Relaxed structures: MoSTe

Biaxial strain was applied to MoSTe in the (0001) plane. Positive strain is tensile. Indices refer to the conventional cell of the ordered crystal (P3m1). The atoms and the rest of the lattice relaxed, so that the only stress is the imposed one.

MoSTe (P3m1), relaxed in rev-vdW-DF2 (Quantum ESPRESSO):
{"group": "P3m1", "cell": {"a": 3.357, "c": 26.428}, "sites": [["Mo", "1a", 0, 0, 0.3824], ["Mo", "1a", 0, 0, 0.881], ["Mo", "1b", "1/3", "2/3", 0.1312], ["Mo", "1b", "1/3", "2/3", 0.6054], ["S", "1a", 0, 0, 0.0742], ["S", "1a", 0, 0, 0.1881], ["S", "1a", 0, 0, 0.5499], ["S", "1b", "1/3", "2/3", 0.4378], ["Te", "1a", 0, 0, 0.6782], ["Te", "1b", "1/3", "2/3", 0.3095], ["Te", "1b", "1/3", "2/3", 0.8093], ["Te", "1b", "1/3", "2/3", 0.9528]]}

MoSTe (P3m1), +0.5% biaxial strain in the (0001) plane, relaxed in rev-vdW-DF2 (Quantum ESPRESSO):
{"group": "P3m1", "cell": {"a": 3.375, "c": 26.357}, "sites": [["Mo", "1a", 0, 0, 0.3824], ["Mo", "1a", 0, 0, 0.881], ["Mo", "1b", "1/3", "2/3", 0.1312], ["Mo", "1b", "1/3", "2/3", 0.6054], ["S", "1a", 0, 0, 0.0743], ["S", "1a", 0, 0, 0.1881], ["S", "1a", 0, 0, 0.55], ["S", "1b", "1/3", "2/3", 0.4377], ["Te", "1a", 0, 0, 0.6781], ["Te", "1b", "1/3", "2/3", 0.3096], ["Te", "1b", "1/3", "2/3", 0.8095], ["Te", "1b", "1/3", "2/3", 0.9527]]}

MoSTe (P3m1), +1% biaxial strain in the (0001) plane, relaxed in rev-vdW-DF2 (Quantum ESPRESSO):
{"group": "P3m1", "cell": {"a": 3.391, "c": 26.294}, "sites": [["Mo", "1a", 0, 0, 0.3823], ["Mo", "1a", 0, 0, 0.881], ["Mo", "1b", "1/3", "2/3", 0.1312], ["Mo", "1b", "1/3", "2/3", 0.6055], ["S", "1a", 0, 0, 0.0744], ["S", "1a", 0, 0, 0.1881], ["S", "1a", 0, 0, 0.5501], ["S", "1b", "1/3", "2/3", 0.4375], ["Te", "1a", 0, 0, 0.6781], ["Te", "1b", "1/3", "2/3", 0.3096], ["Te", "1b", "1/3", "2/3", 0.8096], ["Te", "1b", "1/3", "2/3", 0.9526]]}

MoSTe (P3m1), +1.5% biaxial strain in the (0001) plane, relaxed in rev-vdW-DF2 (Quantum ESPRESSO):
{"group": "P3m1", "cell": {"a": 3.408, "c": 26.222}, "sites": [["Mo", "1a", 0, 0, 0.3823], ["Mo", "1a", 0, 0, 0.881], ["Mo", "1b", "1/3", "2/3", 0.1312], ["Mo", "1b", "1/3", "2/3", 0.6056], ["S", "1a", 0, 0, 0.0744], ["S", "1a", 0, 0, 0.188], ["S", "1a", 0, 0, 0.5503], ["S", "1b", "1/3", "2/3", 0.4374], ["Te", "1a", 0, 0, 0.6781], ["Te", "1b", "1/3", "2/3", 0.3096], ["Te", "1b", "1/3", "2/3", 0.8096], ["Te", "1b", "1/3", "2/3", 0.9525]]}

MoSTe (P3m1), +1.5% biaxial strain in the (0001) plane, other dimensions held, relaxed in rev-vdW-DF2 (Quantum ESPRESSO):
{"group": "P3m1", "cell": {"a": 3.408, "c": 26.432}, "sites": [["Mo", "1a", 0, 0, 0.3823], ["Mo", "1a", 0, 0, 0.881], ["Mo", "1b", "1/3", "2/3", 0.1313], ["Mo", "1b", "1/3", "2/3", 0.6055], ["S", "1a", 0, 0, 0.0748], ["S", "1a", 0, 0, 0.1877], ["S", "1a", 0, 0, 0.5506], ["S", "1b", "1/3", "2/3", 0.437], ["Te", "1a", 0, 0, 0.6775], ["Te", "1b", "1/3", "2/3", 0.3102], ["Te", "1b", "1/3", "2/3", 0.8101], ["Te", "1b", "1/3", "2/3", 0.952]]}
